Relaxed structures: Ba2LaRuO6

In Ba2LaRuO6, one Ru atom in 4 was replaced by V or Se. All runs used one cell of 40 atoms, in which the atoms and the lattice relaxed.

V substituting for Ru in Ba2LaRuO6 (R-3), 1 in 4, spin-polarized, not the ground state, relaxed in r2SCAN:
{"group": "R-3", "cell": {"a": 12.13, "c": 14.648}, "sites": [["Ba", "6c", 0, 0, 0.2526], ["Ba", "18f", 0.0035, 0.5019, 0.2514], ["La", "3a", 0, 0, 0], ["La", "9e", 0, 0.5, 0], ["O", "18f", 0.0144, 0.2355, 0.7584], ["O", "18f", 0.0184, 0.7377, 0.7543], ["O", "18f", 0.0559, 0.1466, 0.4253], ["O", "18f", 0.0668, 0.8833, 0.9098], ["Ru", "9d", 0, 0.5, 0.5], ["V", "3b", 0, 0, 0.5]]}

V substituting for Ru in Ba2LaRuO6 (R-3), 1 in 4, spin-polarized, not the ground state, relaxed in PBEsol:
{"group": "R-3", "cell": {"a": 12.059, "c": 14.474}, "sites": [["Ba", "6c", 0, 0, 0.2535], ["Ba", "18f", 0.0035, 0.502, 0.2522], ["La", "3a", 0, 0, 0], ["La", "9e", 0, 0.5, 0], ["O", "18f", 0.0149, 0.2326, 0.7576], ["O", "18f", 0.0183, 0.7344, 0.754], ["O", "18f", 0.0523, 0.1465, 0.4246], ["O", "18f", 0.064, 0.8803, 0.9104], ["Ru", "9d", 0, 0.5, 0.5], ["V", "3b", 0, 0, 0.5]]}

V substituting for Ru in Ba2LaRuO6 (R-3), 1 in 4, spin-polarized, not the ground state, relaxed in r2SCAN+rVV10:
{"group": "R-3", "cell": {"a": 12.093, "c": 14.585}, "sites": [["Ba", "6c", 0, 0, 0.2525], ["Ba", "18f", 0.0035, 0.502, 0.2514], ["La", "3a", 0, 0, 0], ["La", "9e", 0, 0.5, 0], ["O", "18f", 0.0142, 0.2349, 0.7585], ["O", "18f", 0.0185, 0.7372, 0.7541], ["O", "18f", 0.0557, 0.1466, 0.4252], ["O", "18f", 0.0661, 0.8826, 0.9099], ["Ru", "9d", 0, 0.5, 0.5], ["V", "3b", 0, 0, 0.5]]}

Se substituting for Ru in Ba2LaRuO6 (R-3), 1 in 4, spin-polarized, not the ground state, relaxed in r2SCAN:
{"group": "R-3", "cell": {"a": 12.099, "c": 14.679}, "sites": [["Ba", "6c", 0, 0, 0.2456], ["Ba", "18f", 0.0023, 0.5025, 0.7469], ["La", "3a", 0, 0, 0], ["La", "9e", 0, 0.5, 0], ["O", "18f", 0.0104, 0.2382, 0.7602], ["O", "18f", 0.0186, 0.7426, 0.752], ["O", "18f", 0.0609, 0.1421, 0.4282], ["O", "18f", 0.068, 0.8863, 0.9099], ["Ru", "9d", 0, 0.5, 0.5], ["Se", "3b", 0, 0, 0.5]]}

Se substituting for Ru in Ba2LaRuO6 (R-3), 1 in 4, spin-polarized, not the ground state, relaxed in PBEsol:
{"group": "R-3", "cell": {"a": 12.029, "c": 14.52}, "sites": [["Ba", "6c", 0, 0, 0.2457], ["Ba", "18f", 0.002, 0.503, 0.746], ["La", "3a", 0, 0, 0], ["La", "9e", 0, 0.5, 0], ["O", "18f", 0.0105, 0.2345, 0.76], ["O", "18f", 0.0192, 0.7398, 0.7511], ["O", "18f", 0.0584, 0.143, 0.4273], ["O", "18f", 0.0645, 0.8825, 0.9103], ["Ru", "9d", 0, 0.5, 0.5], ["Se", "3b", 0, 0, 0.5]]}

Se substituting for Ru in Ba2LaRuO6 (R-3), 1 in 4, spin-polarized, not the ground state, relaxed in r2SCAN+rVV10:
{"group": "R-3", "cell": {"a": 12.063, "c": 14.618}, "sites": [["Ba", "6c", 0, 0, 0.2457], ["Ba", "18f", 0.002, 0.5023, 0.747], ["La", "3a", 0, 0, 0], ["La", "9e", 0, 0.5, 0], ["O", "18f", 0.0101, 0.2375, 0.7604], ["O", "18f", 0.0187, 0.7421, 0.7518], ["O", "18f", 0.0609, 0.1422, 0.428], ["O", "18f", 0.0672, 0.8854, 0.9101], ["Ru", "9d", 0, 0.5, 0.5], ["Se", "3b", 0, 0, 0.5]]}
